Crystal record: SmFe6As3P (P-6m2)

The starting structure is that of MgRh6P4 (P-6m2), with Mg replaced by Sm, Rh replaced by Fe, and the P on one of its sites replaced by As.

VASP relaxed the atoms and the lattice in PBE, with PBE PAW potentials (P, Fe_pv, As, Sm_3), a 520 eV cutoff, Gaussian smearing of 0.1 eV and 5×5×4 k-points along the computed cell's own vectors. The spins are collinear and spin–orbit coupling is left out, so no moment has an orbital part. An atom's moment is the part within a sphere round it, so the atoms' moments needn't add up to the cell's. In a test, such moments on V to Ni lay typically 0.2 to 0.4 μB from measured ordered moments. In a test, a search of spin orders like the one below ended with antiparallel spins for three in four known antiferromagnets, and with parallel ones for seven in eight ferromagnets.

Computing times, on virtual CPUs of a shared Intel Xeon server
Method | k-points | Work | Runs | Total CPU time
PBE (VASP) | 5×5×4 | 1 cell of 22 atoms, relaxed | 9 | 9.7 h
A total includes any relaxation, mostly from another method's geometry, and further runs for band edges, spin states, other properties or references, whose cells and meshes can differ.

The 4f electrons of Sm are frozen in the core, as in Sm³⁺, so no computed moment includes theirs. By Hund's rules the free ion has 0.71 μB, from spin and orbit together, and a crystal's field can lower that. The PBE formation energy is against the pure elements, each relaxed by the same method, and has no fitted corrections. In a test on known compounds, such values lay typically 0.05 eV per atom from measured enthalpies, and over 0.18 in one case of ten. It doesn't show whether the crystal is stable against other compounds.

The crystal is hexagonal (P-6m2). Its 22-atom cell in POSCAR format:
SmFe6As3P
1.0
6.7743 0 0
-3.3872 5.8667 0
0 0 7.3523
P Fe As Sm
2 12 6 2
Direct
0.3333 0.6667 0
0.3333 0.6667 0.5
0.2106 0.7894 0.25
0.2106 0.4211 0.25
0.5322 0.0644 0
0.9356 0.4678 0
0.5322 0.4678 0
0.5789 0.7894 0.25
0.2106 0.7894 0.75
0.2106 0.4211 0.75
0.5322 0.0644 0.5
0.9356 0.4678 0.5
0.5322 0.4678 0.5
0.5789 0.7894 0.75
0.8105 0.1895 0.25
0.3789 0.1895 0.25
0.8105 0.6211 0.25
0.8105 0.1895 0.75
0.3789 0.1895 0.75
0.8105 0.6211 0.75
0 0 0
0 0 0.5

Spin moments in μB, without the 4f electrons of Sm, in the same order of atoms:
PBE: −0.02 0.02 0.00 0.00 1.32 1.32 1.32 0.00 0.00 0.00 −1.32 −1.32 −1.32 0.00 0.00 0.00 0.00 0.00 0.00 0.00 −0.05 0.05

Net spin moment of the 22-atom cell, without the 4f electrons of Sm: PBE gives 0.00 μB
Formation energy: PBE gives −0.421 eV/atom
Volume: PBE gives 13.28 Å³ per atom

In PBE the state given has antiparallel spins that cancel, and no gap or one of under 0.1 eV. Its spins started with sizes of 3 μB on some of the Fe. The cell was doubled to hold this order. The crystal was first relaxed from a start with parallel spins, and two other patterns of signs were then tried at that geometry. The lower lay 8 meV per atom of Fe below the first state, so it was relaxed in its turn and is the one given. The first had no atom with a moment of 0.1 μB or more, with a net moment of 0.01 μB for this cell. So small a difference leaves the true order open. The relaxation kept the symmetry of the atoms and their starting spins. Any distortions of under 0.02 Å were then averaged out.